Relaxed structures: Sc3AlN4

In Sc3AlN4, every Sc atom was replaced by Ti, Y or In. Each began in the structure of Sc3AlN4, and the atoms and the lattice relaxed within its symmetry.

Ti3AlN4 (Pm-3m), relaxed in PBEsol (VASP):
{"group": "Pm-3m", "cell": {"a": 4.181}, "sites": [["Al", "1a", 0, 0, 0], ["N", "1b", 0.5, 0.5, 0.5], ["N", "3d", 0, 0, 0.5], ["Ti", "3c", 0, 0.5, 0.5]]}

Y3AlN4 (Pm-3m), unstable to distortion according to a learned potential, relaxed in PBEsol (VASP):
{"group": "Pm-3m", "cell": {"a": 4.732}, "sites": [["Al", "1a", 0, 0, 0], ["N", "1b", 0.5, 0.5, 0.5], ["N", "3d", 0, 0, 0.5], ["Y", "3c", 0, 0.5, 0.5]]}

Ti3AlN4 (Pm-3m), held on the lattice of Sc3AlN4, spin-polarized, relaxed in PBEsol (VASP):
{"group": "Pm-3m", "cell": {"a": 4.395}, "sites": [["Al", "1a", 0, 0, 0], ["N", "1b", 0.5, 0.5, 0.5], ["N", "3d", 0, 0, 0.5], ["Ti", "3c", 0, 0.5, 0.5]]}
